Relaxed structures: Ta3NbC2N2

One point defect at a time was put into Ta3NbC2N2: N vacancy (next to 4 Ta); C-on-N antisite (next to 4 Ta). The perfect cell has 32 atoms. Its lattice was held, and the atoms relaxed.

Ta3NbC2N2 (P3m1), relaxed in MS-B86bl (VASP):
{"group": "P3m1", "cell": {"a": 3.248, "c": 11.819}, "sites": [["C", "1c", "2/3", "1/3", 0.1822], ["C", "1c", "2/3", "1/3", 0.6835], ["N", "1a", 0, 0, 0.4332], ["N", "1a", 0, 0, 0.931], ["Nb", "1a", 0, 0, 0.2599], ["Ta", "1a", 0, 0, 0.759], ["Ta", "1c", "2/3", "1/3", 0.011], ["Ta", "1c", "2/3", "1/3", 0.5104]]}

A neutral N vacancy (next to 4 Ta) in Ta3NbC2N2 (P3m1), 32-atom cell, relaxed in r2SCAN (VASP):
{"group": "P3m1", "cell": {"a": 6.519, "c": 11.774}, "sites": [["C", "1a", 0, 0, 0.3216], ["C", "1a", 0, 0, 0.8163], ["C", "3d", 0.0101, 0.5051, 0.8222], ["C", "3d", 0.0197, 0.5098, 0.3094], ["N", "1c", "2/3", "1/3", 0.5808], ["N", "3d", 0.173, 0.3461, 0.563], ["N", "3d", 0.1775, 0.355, 0.0619], ["Nb", "1c", "2/3", "1/3", 0.7596], ["Nb", "3d", 0.1677, 0.3355, 0.7376], ["Ta", "1a", 0, 0, 0.493], ["Ta", "1a", 0, 0, 0.9891], ["Ta", "1c", "2/3", "1/3", 0.2649], ["Ta", "3d", 0.1625, 0.325, 0.2336], ["Ta", "3d", 0.5106, 0.0212, 0.4865], ["Ta", "3d", 0.516, 0.032, 0.9946]]}

A neutral N vacancy (next to 4 Ta) in Ta3NbC2N2 (P3m1), 32-atom cell, relaxed in PBEsol (VASP):
{"group": "P3m1", "cell": {"a": 6.47, "c": 11.746}, "sites": [["C", "1a", 0, 0, 0.3225], ["C", "1a", 0, 0, 0.8149], ["C", "3d", 0.0082, 0.5041, 0.8241], ["C", "3d", 0.0186, 0.5093, 0.3097], ["N", "1c", "2/3", "1/3", 0.5786], ["N", "3d", 0.172, 0.3441, 0.5636], ["N", "3d", 0.1766, 0.3532, 0.0612], ["Nb", "1c", "2/3", "1/3", 0.7549], ["Nb", "3d", 0.1688, 0.3376, 0.7375], ["Ta", "1a", 0, 0, 0.4945], ["Ta", "1a", 0, 0, 0.9875], ["Ta", "1c", "2/3", "1/3", 0.2615], ["Ta", "3d", 0.1623, 0.3247, 0.2331], ["Ta", "3d", 0.5075, 0.015, 0.4867], ["Ta", "3d", 0.516, 0.0319, 0.9964]]}

A neutral N vacancy (next to 4 Ta) in Ta3NbC2N2 (P3m1), 32-atom cell, relaxed in MS-B86bl (VASP):
{"group": "P3m1", "cell": {"a": 6.497, "c": 11.819}, "sites": [["C", "1a", 0, 0, 0.3224], ["C", "1a", 0, 0, 0.8165], ["C", "3d", 0.0094, 0.5047, 0.8236], ["C", "3d", 0.0203, 0.5102, 0.3095], ["N", "1c", "2/3", "1/3", 0.5795], ["N", "3d", 0.1724, 0.3448, 0.5634], ["N", "3d", 0.1779, 0.3558, 0.0621], ["Nb", "1c", "2/3", "1/3", 0.7567], ["Nb", "3d", 0.1682, 0.3364, 0.7371], ["Ta", "1a", 0, 0, 0.4935], ["Ta", "1a", 0, 0, 0.9887], ["Ta", "1c", "2/3", "1/3", 0.2653], ["Ta", "3d", 0.1621, 0.3242, 0.233], ["Ta", "3d", 0.5091, 0.0181, 0.486], ["Ta", "3d", 0.5164, 0.0328, 0.9949]]}

A neutral C-on-N antisite (next to 4 Ta) in Ta3NbC2N2 (P3m1), 32-atom cell, relaxed in r2SCAN (VASP):
{"group": "P3m1", "cell": {"a": 6.519, "c": 11.774}, "sites": [["C", "1a", 0, 0, 0.313], ["C", "1a", 0, 0, 0.8154], ["C", "1c", "2/3", "1/3", 0.0598], ["C", "3d", 0.5005, 0.001, 0.8181], ["C", "3d", 0.5008, 0.0015, 0.3169], ["N", "1c", "2/3", "1/3", 0.5667], ["N", "3d", 0.162, 0.324, 0.0685], ["N", "3d", 0.1637, 0.3275, 0.567], ["Nb", "1c", "2/3", "1/3", 0.7407], ["Nb", "3d", 0.1676, 0.3352, 0.741], ["Ta", "1a", 0, 0, 0.487], ["Ta", "1a", 0, 0, 0.9869], ["Ta", "1c", "2/3", "1/3", 0.24], ["Ta", "3d", 0.0031, 0.5015, 0.491], ["Ta", "3d", 0.0094, 0.5047, 0.9919], ["Ta", "3d", 0.168, 0.3359, 0.2425]]}

A neutral C-on-N antisite (next to 4 Ta) in Ta3NbC2N2 (P3m1), 32-atom cell, relaxed in PBEsol (VASP):
{"group": "P3m1", "cell": {"a": 6.47, "c": 11.746}, "sites": [["C", "1a", 0, 0, 0.313], ["C", "1a", 0, 0, 0.8134], ["C", "1c", "2/3", "1/3", 0.0608], ["C", "3d", 0.5005, 0.001, 0.3178], ["C", "3d", 0.5005, 0.0011, 0.8187], ["N", "1c", "2/3", "1/3", 0.5679], ["N", "3d", 0.1612, 0.3224, 0.0685], ["N", "3d", 0.1639, 0.3278, 0.5668], ["Nb", "1c", "2/3", "1/3", 0.7408], ["Nb", "3d", 0.1681, 0.3363, 0.74], ["Ta", "1a", 0, 0, 0.4868], ["Ta", "1a", 0, 0, 0.985], ["Ta", "1c", "2/3", "1/3", 0.2403], ["Ta", "3d", 0.0014, 0.5007, 0.4917], ["Ta", "3d", 0.009, 0.5045, 0.9924], ["Ta", "3d", 0.1682, 0.3364, 0.2415]]}

A neutral C-on-N antisite (next to 4 Ta) in Ta3NbC2N2 (P3m1), 32-atom cell, relaxed in MS-B86bl (VASP):
{"group": "P3m1", "cell": {"a": 6.497, "c": 11.819}, "sites": [["C", "1a", 0, 0, 0.3113], ["C", "1a", 0, 0, 0.8137], ["C", "1c", "2/3", "1/3", 0.0597], ["C", "3d", 0.5012, 0.0025, 0.8191], ["C", "3d", 0.5017, 0.0033, 0.318], ["N", "1c", "2/3", "1/3", 0.5662], ["N", "3d", 0.1605, 0.321, 0.0691], ["N", "3d", 0.1623, 0.3245, 0.5676], ["Nb", "1c", "2/3", "1/3", 0.7394], ["Nb", "3d", 0.1684, 0.3368, 0.7408], ["Ta", "1a", 0, 0, 0.4848], ["Ta", "1a", 0, 0, 0.9847], ["Ta", "1c", "2/3", "1/3", 0.2388], ["Ta", "3d", 0.0048, 0.5024, 0.4913], ["Ta", "3d", 0.0104, 0.5052, 0.9924], ["Ta", "3d", 0.1688, 0.3376, 0.2422]]}
